Crystal record: MgScMoO4 (Imma)

The starting structure is a calculated one from the Alexandria database (agm005062504).

How was it computed?
We optimised the atoms and lattice with plane-wave r2SCAN in our DFT code, keeping the symmetry. For comparison we relaxed it with PBEsol (our DFT code), the machine-learned potential PET-OMat-S and the hybrid HSE06 (our DFT code).

Computing times, on virtual CPUs of a shared AMD EPYC server
Method | k-points | One run
r2SCAN (our DFT code) | 7×7×7 | 68 s on 1 CPU
r2SCAN (VASP) | 7×7×7 | not given
PBEsol (our DFT code) | 7×7×7 | 53 s on 1 CPU
r2SCAN+D3(BJ)-ATM (our DFT code) | 7×7×7 | 66 s on 2 CPUs
mTASK (VASP) | 7×7×7 | not given
HSE06 (our DFT code) | 7×7×7 | 2 min on 8 CPUs
PET-OMat-S | n/a | under 1 s on 1 CPU
PBEsol+DMFT (w2dynamics) | 8×8×8 | not given
One run is the wall time to compute the 14-atom cell from scratch, at fixed geometry with those k-points, plus any analysis of its bands, orbitals and charges, which differs between methods. DMFT's k-points and times are for primitive cells, which can have fewer atoms, and one run covers its bands and all the iterations of its loop.

HSE06 tends to make a metal's bands too wide and its moments too large, so a GGA is often nearer to measurement. The density of states is a broadened average over interpolated bands, and can be 20% or more from the value at the Fermi level itself.

What does the calculation predict?
Formation energy (eV/atom): r2SCAN gives −2.736, PBEsol gives −2.588, HSE06 gives −2.556
Bulk modulus (GPa): PBEsol gives 180, PET-OMat-S gives 141
Density of states within 0.4 eV of E_F (states/eV per atom): r2SCAN gives 0.37, PBEsol gives 0.37, HSE06 gives 0.24
Shear modulus (GPa): PBEsol gives 59, PET-OMat-S gives 52

What is known of its stability?
At 0 K, PBEsol finds it unstable, with imaginary vibration at the zone centre (down to 442i cm⁻¹).

Where are the atoms?
data_MgScMoO4
_symmetry_space_group_name_H-M 'Imma'
_symmetry_Int_Tables_number 74
_cell_length_a 5.626
_cell_length_b 6.373
_cell_length_c 8.892
_cell_angle_alpha 90
_cell_angle_beta 90
_cell_angle_gamma 90
loop_
_atom_site_label
_atom_site_fract_x
_atom_site_fract_y
_atom_site_fract_z
O1 0.2414 0.75 0.014
O2 0 0.5018 0.2413
Mg1 0 0.25 0.3703
Sc1 0 0 0
Mo1 0.25 0.25 0.75